Relaxed structures: SnGe5

One point defect at a time was put into SnGe5: Ge vacancy (site 7 of 7); Sn vacancy; Ge-on-Sn antisite. The perfect cell has 24 atoms. Its lattice was held, and the atoms relaxed.

SnGe5 (Pmm2), relaxed in LDA (CP2K):
{"group": "Pmm2", "cell": {"a": 4.052, "b": 12.182, "c": 5.74}, "sites": [["Ge", "1a", 0, 0, 0.2468], ["Ge", "1b", 0, 0.5, 0.9886], ["Ge", "1c", 0.5, 0, 0.4893], ["Ge", "1d", 0.5, 0.5, 0.752], ["Ge", "2g", 0, 0.1567, 0.9894], ["Ge", "2h", 0.5, 0.1606, 0.7486], ["Ge", "2h", 0.5, 0.3309, 0.523], ["Sn", "2g", 0, 0.3289, 0.2507]]}

A neutral Ge vacancy (site 7 of 7) in SnGe5 (Pmm2), 24-atom cell, relaxed in r2SCAN (our DFT code):
{"group": "Amm2", "cell": {"a": 12.377, "b": 8.231, "c": 11.672}, "sites": [["Ge", "2a", 0, 0, 0.0006], ["Ge", "2a", 0, 0, 0.5051], ["Ge", "2b", 0.5, 0, 0.376], ["Ge", "4c", 0.1629, 0, 0.3778], ["Ge", "4c", 0.1677, 0, 0.874], ["Ge", "4c", 0.3328, 0, 0.4943], ["Ge", "4c", 0.3565, 0, 0.9641], ["Ge", "4d", 0, 0.2481, 0.1251], ["Ge", "4e", 0.5, 0.2308, 0.7787], ["Ge", "8f", 0.1593, 0.2472, 0.2532], ["Sn", "8f", 0.3387, 0.2398, 0.1259]]}

A neutral Ge vacancy (site 7 of 7) in SnGe5 (Pmm2), 24-atom cell, relaxed in PBEsol (our DFT code):
{"group": "Amm2", "cell": {"a": 12.363, "b": 8.232, "c": 11.659}, "sites": [["Ge", "2a", 0, 0, 0.5053], ["Ge", "2a", 0, 0, 0.9994], ["Ge", "2b", 0.5, 0, 0.3718], ["Ge", "4c", 0.1637, 0, 0.3783], ["Ge", "4c", 0.1717, 0, 0.8747], ["Ge", "4c", 0.3347, 0, 0.4946], ["Ge", "4c", 0.3688, 0, 0.9557], ["Ge", "4d", 0, 0.2479, 0.1249], ["Ge", "4e", 0.5, 0.2177, 0.787], ["Ge", "8f", 0.161, 0.2473, 0.2529], ["Sn", "8f", 0.3426, 0.2363, 0.1269]]}

A neutral Ge vacancy (site 7 of 7) in SnGe5 (Pmm2), 24-atom cell, relaxed in LDA (CP2K):
{"group": "Amm2", "cell": {"a": 12.182, "b": 8.103, "c": 11.479}, "sites": [["Ge", "2a", 0, 0, 0.505], ["Ge", "2a", 0, 0, 0.9997], ["Ge", "2b", 0.5, 0, 0.3738], ["Ge", "4c", 0.1634, 0, 0.378], ["Ge", "4c", 0.1705, 0, 0.8745], ["Ge", "4c", 0.3339, 0, 0.4948], ["Ge", "4c", 0.3656, 0, 0.959], ["Ge", "4d", 0, 0.2481, 0.125], ["Ge", "4e", 0.5, 0.2225, 0.7834], ["Ge", "8f", 0.1604, 0.2472, 0.2528], ["Sn", "8f", 0.3408, 0.2385, 0.1267]]}

A neutral Sn vacancy in SnGe5 (Pmm2), 24-atom cell, relaxed in r2SCAN (our DFT code):
23
Lattice="-4.1156 0 -5.8358 4.1156 0 -5.8358 0 -12.3775 0" pbc="T T T"
Ge 0 -5.612 -11.659
Ge 0 -0.194 -10.259
Sn 0 -8.071 -10.243
Ge -1.72 -4.121 -8.806
Ge 1.72 -4.121 -8.806
Ge -2.054 -8.234 -8.561
Ge 2.054 -8.234 -8.561
Ge -2.048 -10.398 -7.293
Ge 2.048 -10.398 -7.293
Ge -2.051 -6.078 -7.274
Ge 2.051 -6.078 -7.274
Ge -2.028 -2.112 -7.331
Ge 2.028 -2.112 -7.331
Ge 0 -10.448 -5.86
Ge 0 -6.167 -5.896
Ge 0 -1.979 -5.896
Ge 0 -0.038 -4.381
Sn 0 -8.286 -4.349
Sn 0 -4.081 -4.298
Ge -2.058 -0.055 -2.956
Ge 2.058 -0.055 -2.956
Ge 0 -2.396 -0.058
Ge 0 -10.444 -0.016

A neutral Sn vacancy in SnGe5 (Pmm2), 24-atom cell, relaxed in PBEsol (our DFT code):
23
Lattice="-4.1161 0 -5.8296 4.1161 0 -5.8296 0 -12.3627 0" pbc="T T T"
Ge 0 -5.481 -11.564
Ge 0 -0.224 -10.261
Sn 0 -8.024 -10.245
Ge -1.619 -4.133 -8.868
Ge 1.619 -4.133 -8.868
Ge -2.052 -8.202 -8.525
Ge 2.052 -8.202 -8.525
Ge -2.048 -10.39 -7.288
Ge 2.048 -10.39 -7.288
Ge -2.073 -6.028 -7.255
Ge 2.073 -6.028 -7.255
Ge -2.03 -2.151 -7.34
Ge 2.03 -2.151 -7.34
Ge 0 -10.439 -5.85
Ge 0 -6.144 -5.895
Ge 0 -2 -5.898
Ge 0 -0.054 -4.375
Sn 0 -8.267 -4.347
Sn 0 -4.08 -4.252
Ge -2.062 -0.074 -2.953
Ge 2.062 -0.074 -2.953
Ge 0 -10.431 -0.002
Ge 0 -2.463 -0.048

A neutral Sn vacancy in SnGe5 (Pmm2), 24-atom cell, relaxed in LDA (CP2K):
23
Lattice="-4.0517 0 -5.7397 4.0517 0 -5.7397 0 -12.1816 0" pbc="T T T"
Ge 0 -5.44 -11.412
Sn 0 -7.923 -10.075
Ge 0 -0.212 -10.091
Ge -1.629 -4.064 -8.714
Ge 1.629 -4.064 -8.714
Ge -2.025 -8.089 -8.41
Ge 2.025 -8.089 -8.41
Ge -2.015 -10.233 -7.174
Ge 2.015 -10.233 -7.174
Ge -2.029 -5.954 -7.15
Ge 2.029 -5.954 -7.15
Ge -1.998 -2.106 -7.218
Ge 1.998 -2.106 -7.218
Ge 0 -10.28 -5.758
Ge 0 -6.06 -5.8
Ge 0 -1.963 -5.802
Sn 0 -8.148 -4.281
Ge 0 -0.046 -4.309
Sn 0 -4.019 -4.213
Ge -2.025 -0.066 -2.903
Ge 2.025 -0.066 -2.903
Ge 0 -10.278 -0.006
Ge 0 -2.421 -0.04

A neutral Ge-on-Sn antisite in SnGe5 (Pmm2), 24-atom cell, relaxed in r2SCAN (our DFT code):
24
Lattice="-4.1156 0 -5.8358 4.1156 0 -5.8358 0 -12.3775 0" pbc="T T T"
Sn 0 -8.258 -10.204
Ge 0 -4.07 -10.21
Ge 0 -0.048 -10.225
Ge -1.97 -4.095 -8.704
Ge 1.97 -4.095 -8.704
Ge -2.066 -8.266 -8.597
Ge 2.066 -8.266 -8.597
Ge -2.06 -10.392 -7.297
Ge 2.06 -10.392 -7.297
Ge -2.054 -6.149 -7.286
Ge 2.054 -6.149 -7.286
Ge -2.054 -2.026 -7.305
Ge 2.054 -2.026 -7.305
Ge 0 -10.442 -5.893
Ge 0 -6.183 -5.911
Ge 0 -1.942 -5.907
Sn 0 -8.301 -4.372
Sn 0 -4.07 -4.378
Ge 0 -0.008 -4.397
Ge -2.049 -0.016 -2.966
Ge 2.049 -0.016 -2.966
Ge 0 -10.445 -0.042
Ge 0 -6.063 -0.027
Ge 0 -2.058 -0.017

A neutral Ge-on-Sn antisite in SnGe5 (Pmm2), 24-atom cell, relaxed in PBEsol (our DFT code):
24
Lattice="-4.1161 0 -5.8296 4.1161 0 -5.8296 0 -12.3627 0" pbc="T T T"
Sn 0 -8.248 -10.197
Ge 0 -4.063 -10.2
Ge 0 -0.049 -10.212
Ge -1.969 -4.089 -8.694
Ge 1.969 -4.089 -8.694
Ge -2.066 -8.257 -8.586
Ge 2.066 -8.257 -8.586
Ge -2.061 -10.38 -7.29
Ge 2.061 -10.38 -7.29
Ge -2.056 -6.141 -7.279
Ge 2.056 -6.141 -7.279
Ge -2.056 -2.023 -7.296
Ge 2.056 -2.023 -7.296
Ge 0 -10.432 -5.889
Ge 0 -6.176 -5.905
Ge 0 -1.939 -5.902
Sn 0 -8.293 -4.37
Sn 0 -4.063 -4.372
Ge 0 -0.009 -4.388
Ge -2.049 -0.016 -2.963
Ge 2.049 -0.016 -2.963
Ge 0 -10.433 -0.042
Ge 0 -6.055 -0.026
Ge 0 -2.055 -0.018

A neutral Ge-on-Sn antisite in SnGe5 (Pmm2), 24-atom cell, relaxed in LDA (CP2K):
24
Lattice="-4.0517 0 -5.7397 4.0517 0 -5.7397 0 -12.1816 0" pbc="T T T"
Ge 0 -0.046 -10.056
Sn 0 -8.127 -10.037
Ge 0 -4.007 -10.043
Ge -1.942 -4.031 -8.562
Ge 1.942 -4.031 -8.562
Ge -2.033 -8.135 -8.462
Ge 2.033 -8.135 -8.462
Ge -2.027 -10.225 -7.177
Ge 2.027 -10.225 -7.177
Ge -2.022 -6.053 -7.167
Ge 2.022 -6.053 -7.167
Ge -2.023 -1.994 -7.184
Ge 2.023 -1.994 -7.184
Ge 0 -10.274 -5.793
Ge 0 -6.085 -5.811
Ge 0 -1.915 -5.806
Sn 0 -8.169 -4.3
Sn 0 -4.007 -4.305
Ge 0 -0.008 -4.322
Ge -2.017 -0.015 -2.915
Ge 2.017 -0.015 -2.915
Ge 0 -10.276 -0.04
Ge 0 -5.97 -0.026
Ge 0 -2.025 -0.016
